Relaxed structures: ScInN2

In ScInN2, every Sc atom was replaced by Al or Ga. Each began in the structure of ScInN2, and the atoms and the lattice relaxed within its symmetry.

AlInN2 (C2/m), unstable to distortion according to a learned potential, relaxed in PBEsol (VASP):
{"group": "C2/m", "cell": {"a": 10.239, "b": 3.08, "c": 5.432, "beta": 100.07}, "sites": [["Al", "4i", 0.1267, 0, 0.3826], ["In", "4i", 0.1266, 0.5, 0.8717], ["N", "2a", 0, 0, 0], ["N", "2d", 0, 0.5, 0.5], ["N", "4i", 0.2405, 0.5, 0.2822]]}

GaInN2 (C2/m), unstable to distortion according to a learned potential, relaxed in PBEsol (VASP):
{"group": "C2/m", "cell": {"a": 10.424, "b": 3.141, "c": 5.492, "beta": 100.1}, "sites": [["Ga", "4i", 0.1277, 0, 0.3813], ["In", "4i", 0.1243, 0.5, 0.8712], ["N", "2a", 0, 0, 0], ["N", "2d", 0, 0.5, 0.5], ["N", "4i", 0.2431, 0.5, 0.2731]]}

GaInN2 (C2/m), held on the lattice of ScInN2, relaxed in PBEsol (VASP):
{"group": "C2/m", "cell": {"a": 10.704, "b": 3.236, "c": 5.573, "beta": 99.21}, "sites": [["Ga", "4i", 0.1296, 0, 0.3833], ["In", "4i", 0.1226, 0.5, 0.8705], ["N", "2a", 0, 0, 0], ["N", "2d", 0, 0.5, 0.5], ["N", "4i", 0.244, 0.5, 0.2731]]}
